Relaxed structures: Cd2Zn3S4Te

Films of Cd2Zn3S4Te with (11-20) faces were cut to different thicknesses. Each has the bulk's composition, and bare surfaces. Indices refer to the conventional cell of the ordered crystal (R3m). The in-plane lattice was held at the bulk's, and all atoms relaxed.

The (11-20) surface of Cd2Zn3S4Te (R3m), 4.1 Å film, relaxed in PBE (VASP):
20
Lattice="17.1425 0.0003 0 -0.9596 6.9586 0 0 0 15.0279" pbc="T T F"
Te 9.149 0.194 5.852
S 1.737 3.695 6.273
S 5.591 2.071 6.566
S 12.545 2.905 6.558
S 15.458 5.37 6.624
Zn 6.857 0.235 7.102
Zn -0.374 3.569 7.132
Cd 10.182 2.385 7.236
Cd 3.19 1.927 7.25
Zn 13.334 4.904 7.316
Zn 13.814 1.424 7.712
Cd 2.71 5.407 7.777
Cd 9.702 5.865 7.792
Zn 0.106 0.089 7.896
Zn 6.378 3.714 7.926
S 15.938 1.891 8.403
S 5.111 5.55 8.462
S 12.065 6.385 8.47
S 2.216 0.216 8.755
Te 8.669 3.674 9.176

The (11-20) surface of Cd2Zn3S4Te (R3m), 6.1 Å film, relaxed in PBE (VASP):
30
Lattice="17.1425 0.0003 0 -0.9596 6.9586 0 0 0 17.0558" pbc="T T F"
Te 8.277 6.783 5.95
S 1.777 3.942 6.324
S 5.604 2.028 6.512
S 12.805 2.827 6.503
Cd 10.386 2.251 6.603
S 15.454 5.652 6.575
Cd 3.129 1.923 6.815
Zn 6.83 0.136 6.94
Zn -0.399 3.792 6.982
Zn 13.329 4.977 7.056
S 2.186 0.311 8.528
Zn 13.6 1.872 8.528
S 16.003 2.162 8.528
Zn 6.088 3.157 8.528
Te 8.772 3.475 8.528
Cd 2.551 5.076 8.528
S 5.149 5.467 8.528
Cd 9.447 6.187 8.528
S 12.126 6.396 8.528
Zn 16.004 6.879 8.528
Zn 13.329 4.977 10
Zn 6.83 0.136 10.115
Zn -0.399 3.792 10.074
Cd 3.129 1.923 10.241
S 5.604 2.028 10.544
Cd 10.386 2.251 10.453
S 15.454 5.652 10.48
S 12.805 2.827 10.553
S 1.777 3.942 10.732
Te 8.277 6.783 11.106

The (11-20) surface of Cd2Zn3S4Te (R3m), 8.1 Å film, relaxed in PBE (VASP):
40
Lattice="17.1425 0.0003 0 -0.9596 6.9586 0 0 0 19.0837" pbc="T T F"
Te 8.221 6.903 5.724
S 1.744 3.838 6.248
S 12.779 2.878 6.54
S 5.617 2.022 6.589
Cd 10.359 2.269 6.66
S 15.505 5.592 6.668
Zn 6.888 0.148 7.009
Cd 3.151 1.924 6.963
Zn -0.371 3.721 7.096
Zn 13.384 4.976 7.219
Cd 9.609 6.168 8.095
Cd 2.576 5.107 8.288
Zn 13.595 1.838 8.458
Zn 6.129 3.248 8.499
S 5.141 5.488 8.535
Zn 16.077 6.888 8.514
S 15.981 2.114 8.578
Te 8.801 3.543 8.57
S 12.173 6.41 8.587
S 2.242 0.315 8.651
S 1.762 3.794 10.433
Te 9.28 0.064 10.514
S 5.621 2.008 10.549
S 12.653 2.93 10.496
S 15.501 5.593 10.506
Zn 16.557 3.408 10.57
Zn 13.116 5.317 10.625
Zn 5.649 6.728 10.585
Cd 3.056 1.627 10.796
Cd 10.089 2.689 10.989
Zn 13.864 1.497 11.865
Zn 0.109 0.242 11.988
Zn 6.408 3.627 12.075
Cd 2.671 5.404 12.12
S 15.985 2.112 12.416
Cd 9.88 5.748 12.424
S 5.137 5.501 12.495
S 12.3 6.357 12.544
S 2.224 0.359 12.836
Te 8.701 3.424 13.36
